Relaxed structures: TiRhP

Films of TiRhP with (10-10) faces were cut to different thicknesses. Each has the bulk's composition, and bare surfaces. Indices refer to the conventional cell of the ordered crystal (P-62m). The in-plane lattice was held at the bulk's, and all atoms relaxed.

TiRhP (P-62m), relaxed in PBEsol:
{"group": "P-62m", "cell": {"a": 6.217, "c": 3.625}, "sites": [["P", "1a", 0, 0, 0], ["P", "2d", "1/3", "2/3", 0.5], ["Rh", "3g", 0, 0.2585, 0.5], ["Ti", "3f", 0, 0.5898, 0]]}

The (10-10) surface of TiRhP (P-62m), 5.4 Å film, relaxed in PBEsol:
9
Lattice="6.2171 0 0 0 3.6251 0 0 0 17.4165" pbc="T T F"
Ti 1.711 0.002 6.712
P 6.196 1.813 6.871
Rh 3.875 1.81 7.323
Ti 5.767 0.001 8.708
Rh 1.553 1.814 8.708
P 3.31 3.623 8.708
Rh 3.875 1.81 10.094
P 6.196 1.813 10.546
Ti 1.711 0.002 10.705

The (10-10) surface of TiRhP (P-62m), 10.8 Å film, relaxed in PBEsol:
18
Lattice="6.2171 0 0 0 3.6251 0 0 0 22.8017" pbc="T T F"
Ti 1.644 0 6.669
P 6.193 1.813 6.876
Rh 3.916 1.813 7.386
P 3.166 0 8.631
Ti 5.7 0 8.679
Rh 1.539 1.813 8.69
Rh 3.926 1.812 10.15
P 0.022 1.813 10.478
Ti 1.872 0 10.902
Ti 4.98 0 11.9
P 3.131 1.813 12.324
Rh 0.817 1.812 12.652
Ti 2.592 0 14.123
Rh 4.647 1.813 14.112
P 0.057 0 14.171
Rh 0.807 1.813 15.415
P 3.084 1.813 15.926
Ti 4.753 0 16.132

The (10-10) surface of TiRhP (P-62m), 16.2 Å film, relaxed in PBEsol:
27
Lattice="6.2171 0 0 0 3.6251 0 0 0 28.1869" pbc="T T F"
Ti 1.632 0 6.67
P 6.177 1.813 6.879
Rh 3.895 1.813 7.376
P 3.155 0 8.634
Ti 5.689 0 8.686
Rh 1.523 1.813 8.692
Rh 3.913 1.813 10.129
P 0.013 1.813 10.494
Ti 1.864 0 10.902
Ti 4.968 0 11.889
P 3.132 1.813 12.314
Rh 0.826 1.813 12.679
P 0.031 0 14.093
Ti 2.571 0 14.093
Rh 4.648 1.813 14.093
Rh 0.826 1.813 15.508
P 3.132 1.813 15.873
Ti 4.968 0 16.298
Ti 1.864 0 17.285
P 0.013 1.813 17.693
Rh 3.913 1.813 18.058
Ti 5.689 0 19.501
Rh 1.523 1.813 19.495
P 3.155 0 19.553
Rh 3.895 1.813 20.811
P 6.177 1.813 21.308
Ti 1.632 0 21.517

The (10-10) surface of TiRhP (P-62m), 21.5 Å film, relaxed in PBEsol:
36
Lattice="6.2171 0 0 0 3.6251 0 0 0 33.5721" pbc="T T F"
Ti 1.626 0 6.671
P 6.172 1.813 6.88
Rh 3.891 1.813 7.378
P 3.149 0 8.634
Ti 5.684 0 8.687
Rh 1.518 1.813 8.693
Rh 3.909 1.813 10.131
P 0.008 1.813 10.495
Ti 1.857 0 10.903
Ti 4.958 0 11.889
P 3.124 1.813 12.315
Rh 0.818 1.813 12.683
P 0.02 0 14.093
Ti 2.566 0 14.094
Rh 4.633 1.813 14.096
Rh 0.822 1.813 15.485
P 3.127 1.813 15.89
Ti 4.963 0 16.301
Ti 1.855 0 17.271
P 0.019 1.813 17.682
Rh 3.93 1.813 18.087
P 3.129 0 19.479
Ti 5.674 0 19.478
Rh 1.525 1.813 19.476
Rh 3.927 1.813 20.889
P 0.015 1.813 21.257
Ti 1.849 0 21.683
Ti 4.965 0 22.669
P 3.117 1.813 23.077
Rh 0.8 1.813 23.441
P 0.041 0 24.938
Ti 2.575 0 24.886
Rh 4.626 1.813 24.879
Rh 0.782 1.813 26.194
P 3.064 1.813 26.692
Ti 4.735 0 26.901
